Relaxed structures: Ta5N6

Biaxial strain was applied to Ta5N6 in the (0001) plane. Positive strain is tensile. The atoms and the rest of the lattice relaxed, so that the only stress is the imposed one.

Ta5N6 (P63/mcm), -2% biaxial strain in the (0001) plane, relaxed in PBEsol (VASP):
{"group": "P6_3/mcm", "cell": {"a": 5.068, "c": 10.49}, "sites": [["N", "12k", 0, 0.3361, 0.6221], ["Ta", "4d", "1/3", "2/3", 0], ["Ta", "6g", 0, 0.3262, 0.25]]}

Ta5N6 (P63/mcm), -1% biaxial strain in the (0001) plane, relaxed in PBEsol (VASP):
{"group": "P6_3/mcm", "cell": {"a": 5.12, "c": 10.421}, "sites": [["N", "12k", 0, 0.3373, 0.6221], ["Ta", "4d", "1/3", "2/3", 0], ["Ta", "6g", 0, 0.3254, 0.25]]}

Ta5N6 (P63/mcm), +1% biaxial strain in the (0001) plane, relaxed in PBEsol (VASP):
{"group": "P6_3/mcm", "cell": {"a": 5.223, "c": 10.285}, "sites": [["N", "12k", 0, 0.3398, 0.6219], ["Ta", "4d", "1/3", "2/3", 0], ["Ta", "6g", 0, 0.3237, 0.25]]}

Ta5N6 (P63/mcm), +2% biaxial strain in the (0001) plane, relaxed in PBEsol (VASP):
{"group": "P6_3/mcm", "cell": {"a": 5.275, "c": 10.218}, "sites": [["N", "12k", 0, 0.3412, 0.6218], ["Ta", "4d", "1/3", "2/3", 0], ["Ta", "6g", 0, 0.3228, 0.25]]}

Ta5N6 (P63/mcm), +2% biaxial strain in the (0001) plane, other dimensions held, relaxed in PBEsol (VASP):
{"group": "P6_3/mcm", "cell": {"a": 5.275, "c": 10.353}, "sites": [["N", "12k", 0, 0.3425, 0.6223], ["Ta", "4d", "1/3", "2/3", 0], ["Ta", "6g", 0, 0.323, 0.25]]}
